Relaxed structures: GeSi3C3Sn

In GeSi3C3Sn, every Ge atom was replaced by Nb or Pb. Each began in the structure of GeSi3C3Sn, and the atoms and the lattice relaxed within its symmetry.

GeSi3C3Sn (P3m1), unstable to distortion according to a learned potential, relaxed in rev-vdW-DF2 (VASP):
{"group": "P3m1", "cell": {"a": 3.092, "c": 13.795}, "sites": [["C", "1a", 0, 0, 0.5611], ["C", "1a", 0, 0, 0.9257], ["C", "1c", "2/3", "1/3", 0.7438], ["Ge", "1b", "1/3", "2/3", 0.3343], ["Si", "1a", 0, 0, 0.6993], ["Si", "1b", "1/3", "2/3", 0.5158], ["Si", "1c", "2/3", "1/3", 0.8827], ["Sn", "1a", 0, 0, 0.0892]]}

PbSi3C3Sn (P3m1), relaxed in rev-vdW-DF2 (VASP):
{"group": "P3m1", "cell": {"a": 3.137, "c": 14.315}, "sites": [["C", "1a", 0, 0, 0.5695], ["C", "1a", 0, 0, 0.9198], ["C", "1c", "2/3", "1/3", 0.7451], ["Pb", "1b", "1/3", "2/3", 0.3307], ["Si", "1a", 0, 0, 0.703], ["Si", "1b", "1/3", "2/3", 0.5271], ["Si", "1c", "2/3", "1/3", 0.8792], ["Sn", "1a", 0, 0, 0.0776]]}
